Relaxed structures: Hf2SnS2Se4

Biaxial strain was applied to Hf2SnS2Se4 in the (0001) plane. Positive strain is tensile. Indices refer to the conventional cell of the ordered crystal (P3m1). The atoms and the rest of the lattice relaxed, so that the only stress is the imposed one.

Hf2SnS2Se4 (P3m1), relaxed in optB86b-vdW (VASP):
{"group": "P3m1", "cell": {"a": 3.726, "c": 18.229}, "sites": [["Hf", "1a", 0, 0, 0.337], ["Hf", "1a", 0, 0, 0.6634], ["S", "1b", "1/3", "2/3", 0.0877], ["S", "1b", "1/3", "2/3", 0.4125], ["Se", "1b", "1/3", "2/3", 0.7505], ["Se", "1c", "2/3", "1/3", 0.2488], ["Se", "1c", "2/3", "1/3", 0.5766], ["Se", "1c", "2/3", "1/3", 0.917], ["Sn", "1a", 0, 0, 0.0066]]}

Hf2SnS2Se4 (P3m1), relaxed in HSE06+D3(BJ) (VASP):
{"group": "P3m1", "cell": {"a": 3.674, "c": 17.62}, "sites": [["Hf", "1a", 0, 0, 0.3367], ["Hf", "1a", 0, 0, 0.6638], ["S", "1b", "1/3", "2/3", 0.088], ["S", "1b", "1/3", "2/3", 0.4148], ["Se", "1b", "1/3", "2/3", 0.753], ["Se", "1c", "2/3", "1/3", 0.2465], ["Se", "1c", "2/3", "1/3", 0.5748], ["Se", "1c", "2/3", "1/3", 0.9161], ["Sn", "1a", 0, 0, 0.0064]]}

Hf2SnS2Se4 (P3m1), relaxed in optB88-vdW (CP2K):
{"group": "P3m1", "cell": {"a": 3.761, "c": 18.271}, "sites": [["Hf", "1a", 0, 0, 0.3378], ["Hf", "1a", 0, 0, 0.6618], ["S", "1b", "1/3", "2/3", 0.0892], ["S", "1b", "1/3", "2/3", 0.4121], ["Se", "1b", "1/3", "2/3", 0.7481], ["Se", "1c", "2/3", "1/3", 0.2504], ["Se", "1c", "2/3", "1/3", 0.5758], ["Se", "1c", "2/3", "1/3", 0.9174], ["Sn", "1a", 0, 0, 0.0074]]}

Hf2SnS2Se4 (P3m1), -3% biaxial strain in the (0001) plane, relaxed in r2SCAN+D3(BJ) (our DFT code):
{"group": "P3m1", "cell": {"a": 3.617, "c": 18.625}, "sites": [["Hf", "1a", 0, 0, 0.3373], ["Hf", "1a", 0, 0, 0.6631], ["S", "1b", "1/3", "2/3", 0.0857], ["S", "1b", "1/3", "2/3", 0.4135], ["Se", "1b", "1/3", "2/3", 0.7498], ["Se", "1c", "2/3", "1/3", 0.2497], ["Se", "1c", "2/3", "1/3", 0.5767], ["Se", "1c", "2/3", "1/3", 0.9183], ["Sn", "1a", 0, 0, 0.006]]}

Hf2SnS2Se4 (P3m1), -3% biaxial strain in the (0001) plane, relaxed in rVV10 (our DFT code):
{"group": "P3m1", "cell": {"a": 3.672, "c": 18.573}, "sites": [["Hf", "1a", 0, 0, 0.3373], ["Hf", "1a", 0, 0, 0.663], ["S", "1b", "1/3", "2/3", 0.0886], ["S", "1b", "1/3", "2/3", 0.4142], ["Se", "1b", "1/3", "2/3", 0.7514], ["Se", "1c", "2/3", "1/3", 0.2478], ["Se", "1c", "2/3", "1/3", 0.575], ["Se", "1c", "2/3", "1/3", 0.9161], ["Sn", "1a", 0, 0, 0.0067]]}

Hf2SnS2Se4 (P3m1), -3% biaxial strain in the (0001) plane, relaxed in optB86b-vdW (VASP):
{"group": "P3m1", "cell": {"a": 3.614, "c": 18.53}, "sites": [["Hf", "1a", 0, 0, 0.3375], ["Hf", "1a", 0, 0, 0.663], ["S", "1b", "1/3", "2/3", 0.0879], ["S", "1b", "1/3", "2/3", 0.4148], ["Se", "1b", "1/3", "2/3", 0.7513], ["Se", "1c", "2/3", "1/3", 0.2483], ["Se", "1c", "2/3", "1/3", 0.5751], ["Se", "1c", "2/3", "1/3", 0.916], ["Sn", "1a", 0, 0, 0.0061]]}

Hf2SnS2Se4 (P3m1), -3% biaxial strain in the (0001) plane, relaxed in HSE06+D3(BJ) (VASP):
{"group": "P3m1", "cell": {"a": 3.564, "c": 17.884}, "sites": [["Hf", "1a", 0, 0, 0.3372], ["Hf", "1a", 0, 0, 0.6634], ["S", "1b", "1/3", "2/3", 0.0886], ["S", "1b", "1/3", "2/3", 0.4171], ["Se", "1b", "1/3", "2/3", 0.7539], ["Se", "1c", "2/3", "1/3", 0.2459], ["Se", "1c", "2/3", "1/3", 0.5732], ["Se", "1c", "2/3", "1/3", 0.9148], ["Sn", "1a", 0, 0, 0.006]]}

Hf2SnS2Se4 (P3m1), -3% biaxial strain in the (0001) plane, relaxed in optB88-vdW (CP2K):
{"group": "P3m1", "cell": {"a": 3.648, "c": 18.614}, "sites": [["Hf", "1a", 0, 0, 0.3381], ["Hf", "1a", 0, 0, 0.6607], ["S", "1b", "1/3", "2/3", 0.0899], ["S", "1b", "1/3", "2/3", 0.4139], ["Se", "1b", "1/3", "2/3", 0.7479], ["Se", "1c", "2/3", "1/3", 0.2501], ["Se", "1c", "2/3", "1/3", 0.5739], ["Se", "1c", "2/3", "1/3", 0.9177], ["Sn", "1a", 0, 0, 0.0078]]}

Hf2SnS2Se4 (P3m1), -1.5% biaxial strain in the (0001) plane, relaxed in r2SCAN+D3(BJ) (our DFT code):
{"group": "P3m1", "cell": {"a": 3.673, "c": 18.491}, "sites": [["Hf", "1a", 0, 0, 0.337], ["Hf", "1a", 0, 0, 0.6633], ["S", "1b", "1/3", "2/3", 0.0854], ["S", "1b", "1/3", "2/3", 0.4125], ["Se", "1b", "1/3", "2/3", 0.7494], ["Se", "1c", "2/3", "1/3", 0.25], ["Se", "1c", "2/3", "1/3", 0.5775], ["Se", "1c", "2/3", "1/3", 0.9188], ["Sn", "1a", 0, 0, 0.0062]]}

Hf2SnS2Se4 (P3m1), -1.5% biaxial strain in the (0001) plane, relaxed in rVV10 (our DFT code):
{"group": "P3m1", "cell": {"a": 3.729, "c": 18.409}, "sites": [["Hf", "1a", 0, 0, 0.3371], ["Hf", "1a", 0, 0, 0.6632], ["S", "1b", "1/3", "2/3", 0.0885], ["S", "1b", "1/3", "2/3", 0.4132], ["Se", "1b", "1/3", "2/3", 0.7511], ["Se", "1c", "2/3", "1/3", 0.2481], ["Se", "1c", "2/3", "1/3", 0.5756], ["Se", "1c", "2/3", "1/3", 0.9165], ["Sn", "1a", 0, 0, 0.0068]]}

Hf2SnS2Se4 (P3m1), -1.5% biaxial strain in the (0001) plane, relaxed in optB86b-vdW (VASP):
{"group": "P3m1", "cell": {"a": 3.67, "c": 18.384}, "sites": [["Hf", "1a", 0, 0, 0.3373], ["Hf", "1a", 0, 0, 0.6632], ["S", "1b", "1/3", "2/3", 0.0878], ["S", "1b", "1/3", "2/3", 0.4137], ["Se", "1b", "1/3", "2/3", 0.7508], ["Se", "1c", "2/3", "1/3", 0.2486], ["Se", "1c", "2/3", "1/3", 0.5758], ["Se", "1c", "2/3", "1/3", 0.9165], ["Sn", "1a", 0, 0, 0.0064]]}

Hf2SnS2Se4 (P3m1), -1.5% biaxial strain in the (0001) plane, relaxed in HSE06+D3(BJ) (VASP):
{"group": "P3m1", "cell": {"a": 3.619, "c": 17.758}, "sites": [["Hf", "1a", 0, 0, 0.337], ["Hf", "1a", 0, 0, 0.6636], ["S", "1b", "1/3", "2/3", 0.0882], ["S", "1b", "1/3", "2/3", 0.4159], ["Se", "1b", "1/3", "2/3", 0.7535], ["Se", "1c", "2/3", "1/3", 0.2462], ["Se", "1c", "2/3", "1/3", 0.574], ["Se", "1c", "2/3", "1/3", 0.9154], ["Sn", "1a", 0, 0, 0.0061]]}

Hf2SnS2Se4 (P3m1), -1.5% biaxial strain in the (0001) plane, relaxed in optB88-vdW (CP2K):
{"group": "P3m1", "cell": {"a": 3.705, "c": 18.447}, "sites": [["Hf", "1a", 0, 0, 0.3381], ["Hf", "1a", 0, 0, 0.6606], ["S", "1b", "1/3", "2/3", 0.0899], ["S", "1b", "1/3", "2/3", 0.4131], ["Se", "1b", "1/3", "2/3", 0.7475], ["Se", "1c", "2/3", "1/3", 0.2505], ["Se", "1c", "2/3", "1/3", 0.5743], ["Se", "1c", "2/3", "1/3", 0.9179], ["Sn", "1a", 0, 0, 0.008]]}

Hf2SnS2Se4 (P3m1), +1.5% biaxial strain in the (0001) plane, relaxed in r2SCAN+D3(BJ) (our DFT code):
{"group": "P3m1", "cell": {"a": 3.785, "c": 18.197}, "sites": [["Hf", "1a", 0, 0, 0.3366], ["Hf", "1a", 0, 0, 0.6637], ["S", "1b", "1/3", "2/3", 0.085], ["S", "1b", "1/3", "2/3", 0.4103], ["Se", "1b", "1/3", "2/3", 0.7486], ["Se", "1c", "2/3", "1/3", 0.2506], ["Se", "1c", "2/3", "1/3", 0.579], ["Se", "1c", "2/3", "1/3", 0.9198], ["Sn", "1a", 0, 0, 0.0065]]}

Hf2SnS2Se4 (P3m1), +1.5% biaxial strain in the (0001) plane, relaxed in rVV10 (our DFT code):
{"group": "P3m1", "cell": {"a": 3.843, "c": 18.059}, "sites": [["Hf", "1a", 0, 0, 0.3366], ["Hf", "1a", 0, 0, 0.6636], ["S", "1b", "1/3", "2/3", 0.0885], ["S", "1b", "1/3", "2/3", 0.411], ["Se", "1b", "1/3", "2/3", 0.7505], ["Se", "1c", "2/3", "1/3", 0.2484], ["Se", "1c", "2/3", "1/3", 0.577], ["Se", "1c", "2/3", "1/3", 0.9171], ["Sn", "1a", 0, 0, 0.0072]]}

Hf2SnS2Se4 (P3m1), +1.5% biaxial strain in the (0001) plane, relaxed in optB86b-vdW (VASP):
{"group": "P3m1", "cell": {"a": 3.782, "c": 18.066}, "sites": [["Hf", "1a", 0, 0, 0.3366], ["Hf", "1a", 0, 0, 0.6636], ["S", "1b", "1/3", "2/3", 0.0877], ["S", "1b", "1/3", "2/3", 0.4113], ["Se", "1b", "1/3", "2/3", 0.7501], ["Se", "1c", "2/3", "1/3", 0.2489], ["Se", "1c", "2/3", "1/3", 0.5773], ["Se", "1c", "2/3", "1/3", 0.9175], ["Sn", "1a", 0, 0, 0.0069]]}

Hf2SnS2Se4 (P3m1), +1.5% biaxial strain in the (0001) plane, relaxed in HSE06+D3(BJ) (VASP):
{"group": "P3m1", "cell": {"a": 3.73, "c": 17.482}, "sites": [["Hf", "1a", 0, 0, 0.3366], ["Hf", "1a", 0, 0, 0.6639], ["S", "1b", "1/3", "2/3", 0.0876], ["S", "1b", "1/3", "2/3", 0.4137], ["Se", "1b", "1/3", "2/3", 0.7525], ["Se", "1c", "2/3", "1/3", 0.247], ["Se", "1c", "2/3", "1/3", 0.5756], ["Se", "1c", "2/3", "1/3", 0.9167], ["Sn", "1a", 0, 0, 0.0065]]}

Hf2SnS2Se4 (P3m1), +1.5% biaxial strain in the (0001) plane, relaxed in optB88-vdW (CP2K):
{"group": "P3m1", "cell": {"a": 3.818, "c": 18.091}, "sites": [["Hf", "1a", 0, 0, 0.3378], ["Hf", "1a", 0, 0, 0.6619], ["S", "1b", "1/3", "2/3", 0.0892], ["S", "1b", "1/3", "2/3", 0.4112], ["Se", "1b", "1/3", "2/3", 0.7478], ["Se", "1c", "2/3", "1/3", 0.2507], ["Se", "1c", "2/3", "1/3", 0.5763], ["Se", "1c", "2/3", "1/3", 0.9176], ["Sn", "1a", 0, 0, 0.0075]]}

Hf2SnS2Se4 (P3m1), +3% biaxial strain in the (0001) plane, relaxed in r2SCAN+D3(BJ) (our DFT code):
{"group": "P3m1", "cell": {"a": 3.841, "c": 18.035}, "sites": [["Hf", "1a", 0, 0, 0.3363], ["Hf", "1a", 0, 0, 0.6639], ["S", "1b", "1/3", "2/3", 0.0848], ["S", "1b", "1/3", "2/3", 0.4091], ["Se", "1b", "1/3", "2/3", 0.7481], ["Se", "1c", "2/3", "1/3", 0.2509], ["Se", "1c", "2/3", "1/3", 0.5798], ["Se", "1c", "2/3", "1/3", 0.9203], ["Sn", "1a", 0, 0, 0.0067]]}

Hf2SnS2Se4 (P3m1), +3% biaxial strain in the (0001) plane, relaxed in rVV10 (our DFT code):
{"group": "P3m1", "cell": {"a": 3.899, "c": 17.871}, "sites": [["Hf", "1a", 0, 0, 0.3364], ["Hf", "1a", 0, 0, 0.6638], ["S", "1b", "1/3", "2/3", 0.0886], ["S", "1b", "1/3", "2/3", 0.4099], ["Se", "1b", "1/3", "2/3", 0.7502], ["Se", "1c", "2/3", "1/3", 0.2486], ["Se", "1c", "2/3", "1/3", 0.5777], ["Se", "1c", "2/3", "1/3", 0.9174], ["Sn", "1a", 0, 0, 0.0074]]}

Hf2SnS2Se4 (P3m1), +3% biaxial strain in the (0001) plane, relaxed in optB86b-vdW (VASP):
{"group": "P3m1", "cell": {"a": 3.837, "c": 17.892}, "sites": [["Hf", "1a", 0, 0, 0.3364], ["Hf", "1a", 0, 0, 0.6638], ["S", "1b", "1/3", "2/3", 0.0877], ["S", "1b", "1/3", "2/3", 0.4101], ["Se", "1b", "1/3", "2/3", 0.7498], ["Se", "1c", "2/3", "1/3", 0.2491], ["Se", "1c", "2/3", "1/3", 0.5781], ["Se", "1c", "2/3", "1/3", 0.9179], ["Sn", "1a", 0, 0, 0.0071]]}

Hf2SnS2Se4 (P3m1), +3% biaxial strain in the (0001) plane, relaxed in HSE06+D3(BJ) (VASP):
{"group": "P3m1", "cell": {"a": 3.785, "c": 17.328}, "sites": [["Hf", "1a", 0, 0, 0.3364], ["Hf", "1a", 0, 0, 0.6642], ["S", "1b", "1/3", "2/3", 0.0872], ["S", "1b", "1/3", "2/3", 0.4126], ["Se", "1b", "1/3", "2/3", 0.7521], ["Se", "1c", "2/3", "1/3", 0.2474], ["Se", "1c", "2/3", "1/3", 0.5764], ["Se", "1c", "2/3", "1/3", 0.9171], ["Sn", "1a", 0, 0, 0.0066]]}

Hf2SnS2Se4 (P3m1), +3% biaxial strain in the (0001) plane, relaxed in optB88-vdW (CP2K):
{"group": "P3m1", "cell": {"a": 3.874, "c": 17.899}, "sites": [["Hf", "1a", 0, 0, 0.3365], ["Hf", "1a", 0, 0, 0.6623], ["S", "1b", "1/3", "2/3", 0.0901], ["S", "1b", "1/3", "2/3", 0.4093], ["Se", "1b", "1/3", "2/3", 0.7479], ["Se", "1c", "2/3", "1/3", 0.2499], ["Se", "1c", "2/3", "1/3", 0.5771], ["Se", "1c", "2/3", "1/3", 0.9185], ["Sn", "1a", 0, 0, 0.0084]]}

Hf2SnS2Se4 (P3m1), +3% biaxial strain in the (0001) plane, other dimensions held, relaxed in r2SCAN+D3(BJ) (our DFT code):
{"group": "P3m1", "cell": {"a": 3.841, "c": 18.349}, "sites": [["Hf", "1a", 0, 0, 0.3365], ["Hf", "1a", 0, 0, 0.6638], ["S", "1b", "1/3", "2/3", 0.0835], ["S", "1b", "1/3", "2/3", 0.4082], ["Se", "1b", "1/3", "2/3", 0.7467], ["Se", "1c", "2/3", "1/3", 0.2524], ["Se", "1c", "2/3", "1/3", 0.581], ["Se", "1c", "2/3", "1/3", 0.9214], ["Sn", "1a", 0, 0, 0.0066]]}

Hf2SnS2Se4 (P3m1), +3% biaxial strain in the (0001) plane, other dimensions held, relaxed in rVV10 (our DFT code):
{"group": "P3m1", "cell": {"a": 3.899, "c": 18.238}, "sites": [["Hf", "1a", 0, 0, 0.3364], ["Hf", "1a", 0, 0, 0.6638], ["S", "1b", "1/3", "2/3", 0.0871], ["S", "1b", "1/3", "2/3", 0.4087], ["Se", "1b", "1/3", "2/3", 0.7487], ["Se", "1c", "2/3", "1/3", 0.2501], ["Se", "1c", "2/3", "1/3", 0.5792], ["Se", "1c", "2/3", "1/3", 0.9188], ["Sn", "1a", 0, 0, 0.0073]]}

Hf2SnS2Se4 (P3m1), +3% biaxial strain in the (0001) plane, other dimensions held, relaxed in optB86b-vdW (VASP):
{"group": "P3m1", "cell": {"a": 3.837, "c": 18.229}, "sites": [["Hf", "1a", 0, 0, 0.3365], ["Hf", "1a", 0, 0, 0.6638], ["S", "1b", "1/3", "2/3", 0.0861], ["S", "1b", "1/3", "2/3", 0.4091], ["Se", "1b", "1/3", "2/3", 0.7484], ["Se", "1c", "2/3", "1/3", 0.2507], ["Se", "1c", "2/3", "1/3", 0.5796], ["Se", "1c", "2/3", "1/3", 0.919], ["Sn", "1a", 0, 0, 0.0068]]}

Hf2SnS2Se4 (P3m1), +3% biaxial strain in the (0001) plane, other dimensions held, relaxed in HSE06+D3(BJ) (VASP):
{"group": "P3m1", "cell": {"a": 3.785, "c": 17.625}, "sites": [["Hf", "1a", 0, 0, 0.3366], ["Hf", "1a", 0, 0, 0.6639], ["S", "1b", "1/3", "2/3", 0.086], ["S", "1b", "1/3", "2/3", 0.4117], ["Se", "1b", "1/3", "2/3", 0.7507], ["Se", "1c", "2/3", "1/3", 0.2488], ["Se", "1c", "2/3", "1/3", 0.5774], ["Se", "1c", "2/3", "1/3", 0.9183], ["Sn", "1a", 0, 0, 0.0065]]}

Hf2SnS2Se4 (P3m1), +3% biaxial strain in the (0001) plane, other dimensions held, relaxed in optB88-vdW (CP2K):
{"group": "P3m1", "cell": {"a": 3.874, "c": 18.272}, "sites": [["Hf", "1a", 0, 0, 0.3378], ["Hf", "1a", 0, 0, 0.6618], ["S", "1b", "1/3", "2/3", 0.0878], ["S", "1b", "1/3", "2/3", 0.4093], ["Se", "1b", "1/3", "2/3", 0.7458], ["Se", "1c", "2/3", "1/3", 0.2526], ["Se", "1c", "2/3", "1/3", 0.5782], ["Se", "1c", "2/3", "1/3", 0.9191], ["Sn", "1a", 0, 0, 0.0075]]}
